Computed properties of PtCuGaCd (F-43m)

PtCuGaCd was derived from NiCuGaAl (F-43m) by replacing Ni by Pt, then replacing Al by Cd.

Method
The geometry is from r2SCAN (our DFT code, 500 eV cutoff) under symmetry constraints. Values from the hybrid HSE06 (our DFT code) and PBEsol (our DFT code) follow a separate relaxation.

Computing times, on virtual CPUs of a shared AMD EPYC server
Method | k-points | One run
r2SCAN (our DFT code) | 10×10×10 | 22 s on 1 CPU
r2SCAN (VASP) | 10×10×10 | not given
PBEsol (our DFT code) | 10×10×10 | 18 s on 1 CPU
mBEEF (VASP) | 10×10×10 | not given
HSE06 (our DFT code) | 8×8×8 | 34 s on 4 CPUs
RPA@r2SCAN (VASP) | n/a | not given
One run is the wall time to compute the 4-atom cell from scratch, at fixed geometry with those k-points, plus any analysis of its bands, orbitals and charges, which differs between methods. The RPA's time for a cell covers about twenty starts of its program, on the primitive cell and several k-meshes, which count as one run.

A machine-learned potential finds that this structure, once disturbed, distorts and gains at least 94 meV per atom. HSE06 tends to make a metal's bands too wide and its moments too large, so a GGA is often nearer to measurement. The density of states is a broadened average over interpolated bands, and can be 20% or more from the value at the Fermi level itself.

Structure
data_PtCuGaCd
_symmetry_space_group_name_H-M 'F-43m'
_symmetry_Int_Tables_number 216
_cell_length_a 6.266
_cell_length_b 6.266
_cell_length_c 6.266
_cell_angle_alpha 90
_cell_angle_beta 90
_cell_angle_gamma 90
loop_
_atom_site_label
_atom_site_fract_x
_atom_site_fract_y
_atom_site_fract_z
Cd1 0.25 0.25 0.75
Pt1 0 0 0
Cu1 0 0 0.5
Ga1 0.25 0.25 0.25

Properties
Property | Method and value
Formation energy (eV/atom) | r2SCAN gives −0.219, HSE06 gives −0.328, PBEsol gives −0.205
Volume per atom (Å³) | r2SCAN gives 15.37, HSE06 gives 15.54, PBEsol gives 15.12
Bulk modulus (GPa) | HSE06 gives 134
Density of states at E_F (states/eV per atom) | r2SCAN gives 0.28, HSE06 gives 0.24, PBEsol gives 0.30
Shear modulus (GPa) | HSE06 gives 11
Highest phonon at Γ (cm⁻¹) | HSE06 gives 166, PBEsol gives 171

It has no band gap in r2SCAN. It has none in HSE06 either.

Stability
At 0 K, PBEsol finds almost no stiffness against one strain, though HSE06 finds no imaginary vibration at the zone centre. The RPA's numerical error is about 5 meV per atom in a crystal with a clear gap and 15 in one without, or at times three times that, so it doesn't resolve smaller differences. In RPA@r2SCAN (VASP), at the r2SCAN geometry, this crystal's formation energy from the elements is −0.258 eV/atom.